Relaxed structures: Ta4Nb2VC7

The amount of Sn in Ta4Nb2VC7 was varied, by putting it in place of one Ta atom (site 3 of 4) in cells of 42 and 14 atoms. In each cell the atoms and the lattice relaxed.

Ta4Nb2VC7 (R3m), relaxed in PBEsol:
{"group": "R3m", "cell": {"a": 3.119, "c": 53.165}, "sites": [["C", "3a", 0, 0, 0.0696], ["C", "3a", 0, 0, 0.2152], ["C", "3a", 0, 0, 0.3545], ["C", "3a", 0, 0, 0.5001], ["C", "3a", 0, 0, 0.6451], ["C", "3a", 0, 0, 0.7852], ["C", "3a", 0, 0, 0.9304], ["Nb", "3a", 0, 0, 0.4274], ["Nb", "3a", 0, 0, 0.7118], ["Ta", "3a", 0, 0, 0.1424], ["Ta", "3a", 0, 0, 0.2882], ["Ta", "3a", 0, 0, 0.5725], ["Ta", "3a", 0, 0, 0.8578], ["V", "3a", 0, 0, 0]]}

Ta4Nb2VC7 (R3m), relaxed in HSE06:
{"group": "R3m", "cell": {"a": 3.123, "c": 53.22}, "sites": [["C", "3a", 0, 0, 0.0695], ["C", "3a", 0, 0, 0.2152], ["C", "3a", 0, 0, 0.3545], ["C", "3a", 0, 0, 0.5], ["C", "3a", 0, 0, 0.6452], ["C", "3a", 0, 0, 0.7851], ["C", "3a", 0, 0, 0.9305], ["Nb", "3a", 0, 0, 0.4275], ["Nb", "3a", 0, 0, 0.7116], ["Ta", "3a", 0, 0, 0.1422], ["Ta", "3a", 0, 0, 0.2884], ["Ta", "3a", 0, 0, 0.5724], ["Ta", "3a", 0, 0, 0.8578], ["V", "3a", 0, 0, 0.0001]]}

Ta4Nb2VC7 (R3m), relaxed in HISS:
{"group": "R3m", "cell": {"a": 3.112, "c": 53.052}, "sites": [["C", "3a", 0, 0, 0.0695], ["C", "3a", 0, 0, 0.2152], ["C", "3a", 0, 0, 0.3545], ["C", "3a", 0, 0, 0.5], ["C", "3a", 0, 0, 0.6452], ["C", "3a", 0, 0, 0.7851], ["C", "3a", 0, 0, 0.9305], ["Nb", "3a", 0, 0, 0.4274], ["Nb", "3a", 0, 0, 0.7116], ["Ta", "3a", 0, 0, 0.1422], ["Ta", "3a", 0, 0, 0.2884], ["Ta", "3a", 0, 0, 0.5725], ["Ta", "3a", 0, 0, 0.8578], ["V", "3a", 0, 0, 0]]}

Sn substituting for Ta (site 3 of 4) in Ta4Nb2VC7 (R3m), 8.33% Sn, relaxed in r2SCAN:
42
Lattice="-0.0004 -5.4494 -0.0001 -4.7187 2.7243 0.0003 1.5737 -0.9086 -17.886" pbc="T T T"
V -0.003 -3.665 -17.873
V -3.119 -3.615 -17.872
V -1.592 -0.898 -17.872
C 0.001 -1.817 -16.75
C -3.145 -1.816 -16.73
C -1.573 0.906 -16.73
Ta -0.001 -5.449 -15.514
Ta -1.574 -2.725 -15.514
Ta -3.146 0 -15.517
C 0.001 -3.653 -14.172
C -3.129 -3.624 -14.172
C -1.589 -0.899 -14.172
Sn 0.001 -1.817 -12.879
Ta -3.145 -1.818 -12.807
Ta -1.571 0.908 -12.807
C -1.572 -2.724 -11.519
C -3.147 0 -11.518
C 0 -0.001 -11.519
Ta -0.002 -3.62 -10.204
Ta -1.56 -0.916 -10.206
Ta -3.158 1.811 -10.204
C -3.145 -1.816 -8.929
C 0 -1.817 -8.906
C -1.574 0.907 -8.929
Ta -0.001 -5.441 -7.637
Ta -1.58 -2.729 -7.637
Ta -3.138 -0.005 -7.639
C 0 -3.634 -6.36
C -1.574 -0.908 -6.359
C -3.145 1.816 -6.36
Nb -3.144 -1.815 -5.034
Nb -0.002 -1.816 -5.047
Nb -1.574 0.905 -5.034
C -1.573 -2.723 -3.734
C -3.143 -0.002 -3.734
C -0.002 -0.002 -3.734
Nb 0.001 -3.633 -2.446
Nb -1.572 -0.909 -2.421
Nb -3.146 1.815 -2.446
C -3.146 -1.817 -1.163
C 0 -1.817 -1.166
C -1.573 0.908 -1.163

Sn substituting for Ta (site 3 of 4) in Ta4Nb2VC7 (R3m), 8.33% Sn, relaxed in PBEsol:
42
Lattice="-0.0005 -5.4174 -0.0002 -4.6909 2.7083 0.0004 1.5648 -0.9035 -17.7836" pbc="T T T"
V -3.102 -3.594 -17.777
V -0.003 -3.643 -17.778
V -1.582 -0.893 -17.777
C -3.126 -1.805 -16.655
C 0.001 -1.807 -16.677
C -1.564 0.901 -16.655
Ta -1.564 -2.709 -15.429
Ta -3.128 0 -15.432
Ta 0 0 -15.429
C -3.109 -3.603 -14.101
C 0.001 -3.633 -14.101
C -1.581 -0.893 -14.101
Sn 0.001 -1.807 -12.802
Ta -3.126 -1.807 -12.745
Ta -1.562 0.902 -12.745
C 0 -5.416 -11.45
C -1.565 -2.71 -11.45
C -3.125 -0.001 -11.448
Ta -0.001 -3.605 -10.141
Ta -1.556 -0.908 -10.142
Ta -3.133 1.802 -10.141
C -3.126 -1.805 -8.871
C 0 -1.806 -8.851
C -1.564 0.901 -8.871
Ta 0 -5.407 -7.588
Ta -1.573 -2.715 -7.588
Ta -3.119 -0.005 -7.589
C 0 -3.611 -6.311
C -1.564 -0.903 -6.309
C -3.127 1.805 -6.31
Nb -1.564 -4.514 -5
Nb -3.128 -1.806 -4.999
Nb 0.002 -1.807 -5.01
C -1.563 -2.706 -3.708
C -3.125 -0.002 -3.708
C -0.002 -0.002 -3.708
Nb 0 -3.612 -2.43
Nb -1.563 -0.903 -2.413
Nb -3.127 1.805 -2.429
C -3.126 -1.805 -1.152
C -0.001 -1.805 -1.153
C -1.563 0.901 -1.152

Sn substituting for Ta (site 3 of 4) in Ta4Nb2VC7 (R3m), 8.33% Sn, relaxed in HSE06:
42
Lattice="-0.0004 -5.4242 -0.0001 -4.697 2.7118 0.0002 1.5661 -0.9042 -17.7938" pbc="T T T"
V -0.003 -3.661 -17.786
V -3.094 -3.591 -17.786
V -1.594 -0.888 -17.784
C -3.13 -1.807 -16.664
C 0.001 -1.809 -16.69
C -1.566 0.902 -16.664
Ta -0.001 -5.422 -15.445
Ta -1.568 -2.713 -15.445
Ta -3.132 0 -15.449
C -3.116 -3.609 -14.109
C 0.001 -3.633 -14.109
C -1.581 -0.895 -14.108
Sn 0.001 -1.809 -12.823
Ta -1.563 -4.52 -12.741
Ta -3.131 -1.811 -12.741
C -1.564 -2.71 -11.463
C -3.135 0.002 -11.461
C -0.001 -0.003 -11.463
Ta -0.003 -3.599 -10.154
Ta -1.549 -0.914 -10.159
Ta -3.148 1.802 -10.154
C -3.131 -1.807 -8.878
C 0 -1.808 -8.85
C -1.567 0.903 -8.878
Ta -0.002 -5.418 -7.584
Ta -1.572 -2.714 -7.584
Ta -3.124 -0.005 -7.589
C -3.13 -3.616 -6.311
C 0 -3.617 -6.312
C -1.568 -0.903 -6.312
Nb -3.127 -1.804 -5
Nb -0.004 -1.806 -5.013
Nb -1.567 0.898 -5
C -1.566 -2.709 -3.706
C -3.127 -0.003 -3.705
C -0.003 -0.002 -3.706
Nb 0.001 -3.616 -2.435
Nb -1.565 -0.905 -2.393
Nb -3.131 1.806 -2.435
C -1.565 -4.519 -1.155
C -3.132 -1.809 -1.155
C 0.001 -1.809 -1.158

Sn substituting for Ta (site 3 of 4) in Ta4Nb2VC7 (R3m), 25% Sn, relaxed in r2SCAN:
14
Lattice="-3.1517 0 0 1.5759 -2.7295 0 1.5759 0.9098 18.1842" pbc="T T T"
C -1.576 -0.91 1.092
Ta 0 -1.82 2.301
C 0 0 3.665
Sn -1.576 -0.91 5.124
C 0 -1.82 6.59
Ta 0 0 7.946
C 1.576 -0.91 9.193
Ta 0 -1.82 10.452
C 0 0 11.758
Nb 1.576 -0.91 13.1
C 0 -1.82 14.384
Nb 0 0 15.664
C 1.576 -0.91 16.954
V 0 -1.82 18.16

Sn substituting for Ta (site 3 of 4) in Ta4Nb2VC7 (R3m), 25% Sn, relaxed in PBEsol:
14
Lattice="-3.1319 0 0 1.5659 -2.7123 0 1.5659 0.9041 18.1225" pbc="T T T"
C -1.566 -0.904 1.059
Ta 0 -1.808 2.276
C 0 0 3.627
Sn -1.566 -0.904 5.103
C 0 -1.808 6.586
Ta 0 0 7.932
C 1.566 -0.904 9.179
Ta 0 -1.808 10.434
C 0 0 11.735
Nb 1.566 -0.904 13.063
C 0 -1.808 14.34
Nb 0 0 15.608
C 1.566 -0.904 16.897
V 0 -1.808 18.08

Sn substituting for Ta (site 3 of 4) in Ta4Nb2VC7 (R3m), 25% Sn, relaxed in HSE06:
14
Lattice="-3.1351 0 0 1.5675 -2.7151 0 1.5675 0.905 18.0885" pbc="T T T"
C -1.568 -0.905 1.067
Ta 0 -1.81 2.283
C 0 0 3.645
Sn -1.568 -0.905 5.089
C 0 -1.81 6.543
Ta 0 0 7.898
C 1.568 -0.905 9.149
Ta 0 -1.81 10.405
C 0 0 11.71
Nb 1.568 -0.905 13.041
C 0 -1.81 14.317
Nb 0 0 15.586
C 1.568 -0.905 16.869
V 0 -1.81 18.061

Sn substituting for Ta (site 3 of 4) in Ta4Nb2VC7 (R3m), 25% Sn, relaxed in HISS:
14
Lattice="-3.1243 0 0 1.5622 -2.7058 0 1.5622 0.9019 17.9817" pbc="T T T"
C -1.562 -0.902 1.071
Ta 0 -1.804 2.276
C 0 0 3.641
Sn -1.562 -0.902 5.056
C 0 -1.804 6.481
Ta 0 0 7.836
C 1.562 -0.902 9.082
Ta 0 -1.804 10.335
C 0 0 11.636
Nb 1.562 -0.902 12.96
C 0 -1.804 14.237
Nb 0 0 15.507
C 1.562 -0.902 16.778
V 0 -1.804 17.966
